Relaxed structures: LiBGeO4

Shear strain was applied to LiBGeO4 between [110] and [001]. The strain is the decrease of the right angle between them, in hundredths of a radian. Only the atoms relaxed in the strained cells.

LiBGeO4 (I-4), relaxed in PBEsol (GPAW):
{"group": "I-4", "cell": {"a": 4.543, "c": 6.905}, "sites": [["B", "2d", 0, 0.5, 0.75], ["Ge", "2a", 0, 0, 0], ["Li", "2b", 0, 0, 0.5], ["O", "8g", 0.1712, 0.7119, 0.8666]]}

LiBGeO4 (I-4), +1.5% shear strain between [110] and [001], relaxed in PBE (VASP):
7
Lattice="0.0262 3.4943 -3.2183 0.0262 3.4943 3.2183 3.1921 -3.4702 0" pbc="T T T"
Ge 0.029 3.494 -3.211
O 2.832 -0.918 -1.751
O 1.776 4.441 -0.375
Li 0.03 3.494 -0.006
O 1.476 0.928 0.385
B 1.622 1.759 1.608
O 0.399 2.586 1.741

LiBGeO4 (I-4), +3% shear strain between [110] and [001], relaxed in PBE (VASP):
7
Lattice="0.0524 3.4943 -3.2183 0.0524 3.4943 3.2183 3.1659 -3.446 0" pbc="T T T"
Ge 0.059 3.494 -3.204
O 2.825 -0.91 -1.756
O 1.806 4.463 -0.37
Li 0.06 3.494 -0.012
O 1.479 0.931 0.39
B 1.634 1.771 1.606
O 0.419 2.602 1.736

LiBGeO4 (I-4), +4.5% shear strain between [110] and [001], relaxed in PBE (VASP):
7
Lattice="0.0786 3.4943 -3.2183 0.0786 3.4943 3.2183 3.1397 -3.4219 0" pbc="T T T"
Ge 0.088 3.493 -3.196
O 2.818 -0.902 -1.76
O 1.836 4.485 -0.365
Li 0.089 3.494 -0.018
O 1.483 0.934 0.395
B 1.646 1.783 1.605
O 0.439 2.619 1.732

LiBGeO4 (I-4), +4.5% shear strain between [110] and [001], relaxed in PBEsol (GPAW):
7
Lattice="0.0785 3.4527 -3.2121 0.0785 3.4527 3.2121 3.1336 -3.3812 0" pbc="T T T"
Ge 0.088 3.451 -3.19
O 2.814 -0.899 -1.751
O 1.827 4.44 -0.359
Li 0.093 3.453 -0.024
O 1.485 0.927 0.393
B 1.643 1.762 1.602
O 0.433 2.582 1.723
